Relaxed structures: MnFe2Pt3Ni6

Biaxial strain was applied to MnFe2Pt3Ni6 in the (100) plane. Positive strain is tensile. Indices refer to the conventional cell of the ordered crystal (Pmm2). On the tetragonal axes of the simpler crystal in which Ni and Pt aren't told apart, (100) is of the type {100}. The atoms and the rest of the lattice relaxed, so that the only stress is the imposed one.

MnFe2Pt3Ni6 (Pmm2), +1.2% biaxial strain in the (100) plane, spin-polarized, relaxed in PBEsol (Quantum ESPRESSO):
{"group": "Pmm2", "cell": {"a": 3.577, "b": 3.697, "c": 10.987}, "sites": [["Fe", "1a", 0, 0, 0.005], ["Fe", "1a", 0, 0, 0.672], ["Mn", "1a", 0, 0, 0.3239], ["Ni", "1b", 0, 0.5, 0.1548], ["Ni", "1b", 0, 0.5, 0.508], ["Ni", "1c", 0.5, 0, 0.1553], ["Ni", "1c", 0.5, 0, 0.8378], ["Ni", "1d", 0.5, 0.5, 0.0029], ["Ni", "1d", 0.5, 0.5, 0.6708], ["Pt", "1b", 0, 0.5, 0.8377], ["Pt", "1c", 0.5, 0, 0.507], ["Pt", "1d", 0.5, 0.5, 0.3247]]}

MnFe2Pt3Ni6 (Pmm2), +2.4% biaxial strain in the (100) plane, spin-polarized, relaxed in PBEsol (Quantum ESPRESSO):
{"group": "Pmm2", "cell": {"a": 3.526, "b": 3.741, "c": 11.117}, "sites": [["Fe", "1a", 0, 0, 0.0046], ["Fe", "1a", 0, 0, 0.6727], ["Mn", "1a", 0, 0, 0.3237], ["Ni", "1b", 0, 0.5, 0.155], ["Ni", "1b", 0, 0.5, 0.508], ["Ni", "1c", 0.5, 0, 0.1558], ["Ni", "1c", 0.5, 0, 0.8378], ["Ni", "1d", 0.5, 0.5, 0.0033], ["Ni", "1d", 0.5, 0.5, 0.6697], ["Pt", "1b", 0, 0.5, 0.8374], ["Pt", "1c", 0.5, 0, 0.5067], ["Pt", "1d", 0.5, 0.5, 0.3253]]}

MnFe2Pt3Ni6 (Pmm2), +3.6% biaxial strain in the (100) plane, spin-polarized, relaxed in PBEsol (Quantum ESPRESSO):
{"group": "Pmm2", "cell": {"a": 3.473, "b": 3.785, "c": 11.248}, "sites": [["Fe", "1a", 0, 0, 0.0041], ["Fe", "1a", 0, 0, 0.6735], ["Mn", "1a", 0, 0, 0.3236], ["Ni", "1b", 0, 0.5, 0.155], ["Ni", "1b", 0, 0.5, 0.5081], ["Ni", "1c", 0.5, 0, 0.156], ["Ni", "1c", 0.5, 0, 0.8382], ["Ni", "1d", 0.5, 0.5, 0.0034], ["Ni", "1d", 0.5, 0.5, 0.6687], ["Pt", "1b", 0, 0.5, 0.8371], ["Pt", "1c", 0.5, 0, 0.5066], ["Pt", "1d", 0.5, 0.5, 0.3259]]}

MnFe2Pt3Ni6 (Pmm2), +3.6% biaxial strain in the (100) plane, other dimensions held, spin-polarized, relaxed in PBEsol (Quantum ESPRESSO):
{"group": "Pmm2", "cell": {"a": 3.628, "b": 3.785, "c": 11.248}, "sites": [["Fe", "1a", 0, 0, 0.0046], ["Fe", "1a", 0, 0, 0.6719], ["Mn", "1a", 0, 0, 0.3248], ["Ni", "1b", 0, 0.5, 0.1547], ["Ni", "1b", 0, 0.5, 0.5086], ["Ni", "1c", 0.5, 0, 0.1551], ["Ni", "1c", 0.5, 0, 0.8374], ["Ni", "1d", 0.5, 0.5, 0.0024], ["Ni", "1d", 0.5, 0.5, 0.6704], ["Pt", "1b", 0, 0.5, 0.8373], ["Pt", "1c", 0.5, 0, 0.5076], ["Pt", "1d", 0.5, 0.5, 0.3252]]}
